Relaxed structures: SrPtO3

Films of SrPtO3 were cut with (11-20) or (10-11) faces. Each has the bulk's composition, and bare surfaces. Indices refer to the conventional cell of the ordered crystal (R-3). The in-plane lattice was held at the bulk's, and all atoms relaxed.

SrPtO3 (R-3), relaxed in HSE06:
{"group": "R-3", "cell": {"a": 5.502, "c": 15.935}, "sites": [["O", "18f", 0.0119, 0.3823, 0.9326], ["Pt", "6c", 0, 0, 0.3367], ["Sr", "6c", 0, 0, 0.135]]}

The (11-20) surface of SrPtO3 (R-3), 11.1 Å film, relaxed in HSE06:
40
Lattice="8.2803 -0.0859 0 -0.9049 6.1218 0 0 0 23.471" pbc="T T F"
O 2.319 2.168 6.56
O 4.487 5.382 6.885
O 7.758 0.841 7.071
Sr 4.969 1.593 7.15
Sr 2.434 4.436 7.393
Pt 1.458 0.989 7.727
Pt 6.238 5.247 7.793
O -0.048 5.181 8.075
O 3.233 0.852 8.724
O 5.668 3.393 8.651
O 5.244 5.783 9.377
O 0.866 1.226 9.58
O 2.916 3.708 9.612
Sr 6.916 1.738 10.272
Sr 0.48 4.791 10.326
Pt 2.582 1.856 10.404
Pt 4.839 4.08 10.367
O 4.419 2.298 11.141
O 6.647 4.112 11.276
O 2.303 0.29 11.676
O 1.385 2.728 11.795
O 4.416 4.941 12.195
O 7.549 0.634 12.33
Pt 1.106 1.162 13.067
Sr 2.303 4.348 13.145
Pt 6.224 4.974 13.104
Sr 5.052 1.194 13.199
O 2.822 1.792 13.891
O -0.133 5.431 13.859
O 5.819 3.271 14.094
O 0.454 2.166 14.747
O 5.395 5.661 14.82
O 2.831 3.959 15.396
Pt 2.23 2.029 15.744
Pt 4.825 3.807 15.678
Sr 0.349 4.704 16.078
Sr 6.999 1.339 16.321
O 4.21 2.091 16.4
O 6.576 3.671 16.586
O 1.369 0.85 16.911

The (10-11) surface of SrPtO3 (R-3), 9.2 Å film, relaxed in HSE06:
20
Lattice="6.188 0.0479 0 -2.4844 4.9096 0 0 0 21.6498" pbc="T T F"
O -0.903 2.407 6.133
Sr 3.33 3.285 7.197
Pt 0.221 2.573 7.531
O 0.164 0.59 7.735
O 0.34 4.35 8.133
O 1.812 2.163 8.695
Pt 1.339 0.294 9.298
O 4.195 3.486 9.507
Sr 1.87 4.027 10.199
O 0.064 1.024 10.633
O 2.468 0.258 11.017
Sr 4.366 2.212 11.451
O 2.042 2.753 12.143
Pt 1.194 0.987 12.352
O -1.764 4.028 12.954
O -0.291 1.842 13.516
O 2.369 0.692 13.915
Pt -0.172 3.618 14.119
Sr 2.906 2.954 14.453
O 0.951 3.784 15.516

The (10-11) surface of SrPtO3 (R-3), 9.2 Å film, relaxed in PBEsol:
20
Lattice="6.1288 0 0 -2.4989 4.9382 0 0 0 21.6498" pbc="T T F"
O -0.942 2.433 6.139
Sr 3.276 3.246 7.178
Pt 0.209 2.562 7.556
O 0.169 0.567 7.728
O 0.318 4.373 8.158
O 1.803 2.138 8.737
Pt 1.346 0.266 9.293
O 4.141 3.435 9.517
Sr 1.835 4.037 10.184
O 0.043 1.009 10.629
O 2.456 0.256 11.021
Sr 4.293 2.166 11.465
O 1.988 2.767 12.133
Pt 1.153 0.998 12.357
O -1.803 4.065 12.913
O -0.318 1.83 13.491
O 2.33 0.698 13.922
Pt -0.209 3.64 14.093
Sr 2.853 2.956 14.472
O 0.942 3.77 15.511

The (10-11) surface of SrPtO3 (R-3), 9.2 Å film, relaxed in r2SCAN:
20
Lattice="6.1843 0.0241 0 -2.5021 4.9446 0 0 0 21.6498" pbc="T T F"
O -0.928 2.421 6.127
Sr 3.311 3.262 7.163
Pt 0.219 2.567 7.54
O 0.168 0.566 7.728
O 0.333 4.376 8.141
O 1.822 2.145 8.723
Pt 1.352 0.27 9.293
O 4.193 3.464 9.511
Sr 1.872 4.061 10.178
O 0.05 1.016 10.627
O 2.477 0.263 11.023
Sr 4.337 2.186 11.472
O 2.016 2.783 12.139
Pt 1.175 1.008 12.357
O -1.797 4.078 12.926
O -0.309 1.847 13.509
O 2.358 0.713 13.921
Pt -0.195 3.656 14.11
Sr 2.898 2.985 14.487
O 0.953 3.802 15.523
